Relaxed structures: TaAsCl

Sheets with different numbers of (0001) layers were taken from layered TaAsCl, stacked as in the bulk. Indices refer to the conventional cell of the ordered crystal (R3m). Each sheet stands free in vacuum, and its atoms and in-plane lattice relaxed.

TaAsCl (R3m), relaxed in PBE+D3(BJ) (VASP):
{"group": "R3m", "cell": {"a": 3.104, "c": 20.822}, "sites": [["As", "3a", 0, 0, 0.5938], ["Cl", "3a", 0, 0, 0.411], ["Ta", "3a", 0, 0, 0.1622]]}

A sheet of TaAsCl (R3m), 1 layer, relaxed in PBE+D3(BJ) (VASP):
3
Lattice="3.1042 0 0 -1.5521 2.6883 0 0 0 16.8011" pbc="T T F"
Cl 0 1.792 6.48
Ta 0 0 8.262
As 0 1.792 10.319

A sheet of TaAsCl (R3m), 2 layers, relaxed in PBE+D3(BJ) (VASP):
6
Lattice="3.1037 0 0 -1.5518 2.6879 0 0 0 23.74" pbc="T T F"
Cl 0 1.792 6.473
Ta 0 0 8.256
As 0 1.792 10.292
Cl 0 0 13.442
Ta 1.552 0.896 15.202
As 0 0 17.271

A sheet of TaAsCl (R3m), 3 layers, relaxed in PBE+D3(BJ) (VASP):
9
Lattice="3.1034 0 0 -1.5517 2.6876 0 0 0 30.679" pbc="T T F"
Cl 0 1.792 6.465
Ta 0 0 8.248
As 0 1.792 10.284
Cl 0 0 13.433
Ta 1.552 0.896 15.195
As 0 0 17.241
Cl 1.552 0.896 20.391
Ta 0 1.792 22.152
As 1.552 0.896 24.221
